Relaxed structures: NbWSSe3

One point defect at a time was put into NbWSSe3: Se vacancy (site 2 of 3); W-on-Se antisite (site 2 of 3). The perfect cell has 24 atoms. Its lattice was held, and the atoms relaxed.

NbWSSe3 (P3m1), relaxed in rev-vdW-DF2 (VASP):
{"group": "P3m1", "cell": {"a": 3.336, "c": 12.785}, "sites": [["Nb", "1b", "1/3", "2/3", 0.2476], ["S", "1b", "1/3", "2/3", 0.8747], ["Se", "1a", 0, 0, 0.1128], ["Se", "1a", 0, 0, 0.3826], ["Se", "1b", "1/3", "2/3", 0.6251], ["W", "1a", 0, 0, 0.7571]]}

A neutral Se vacancy (site 2 of 3) in NbWSSe3 (P3m1), 24-atom cell, relaxed in rev-vdW-DF2 (VASP):
{"group": "P3m1", "cell": {"a": 6.672, "c": 12.785}, "sites": [["Nb", "1a", 0, 0, 0.2478], ["Nb", "3d", 0.5001, 0.0003, 0.2476], ["S", "1a", 0, 0, 0.8764], ["S", "3d", 0.0072, 0.5036, 0.8736], ["Se", "1c", "2/3", "1/3", 0.1129], ["Se", "1c", "2/3", "1/3", 0.3832], ["Se", "3d", 0.1666, 0.3332, 0.1131], ["Se", "3d", 0.1667, 0.3333, 0.3831], ["Se", "3d", 0.5012, 0.0024, 0.6256], ["W", "1c", "2/3", "1/3", 0.758], ["W", "3d", 0.1613, 0.3226, 0.7568]]}

A neutral W-on-Se antisite (site 2 of 3) in NbWSSe3 (P3m1), 24-atom cell, relaxed in rev-vdW-DF2 (VASP):
{"group": "P3m1", "cell": {"a": 6.672, "c": 12.785}, "sites": [["Nb", "1a", 0, 0, 0.257], ["Nb", "3d", 0.0009, 0.5004, 0.2612], ["S", "1a", 0, 0, 0.867], ["S", "3d", 0.5007, 0.0014, 0.8632], ["Se", "1c", "2/3", "1/3", 0.1263], ["Se", "1c", "2/3", "1/3", 0.3938], ["Se", "3d", 0.1638, 0.3276, 0.397], ["Se", "3d", 0.1676, 0.3351, 0.1251], ["Se", "3d", 0.5036, 0.0072, 0.6135], ["W", "1a", 0, 0, 0.5973], ["W", "1c", "2/3", "1/3", 0.7488], ["W", "3d", 0.1601, 0.3203, 0.7432]]}
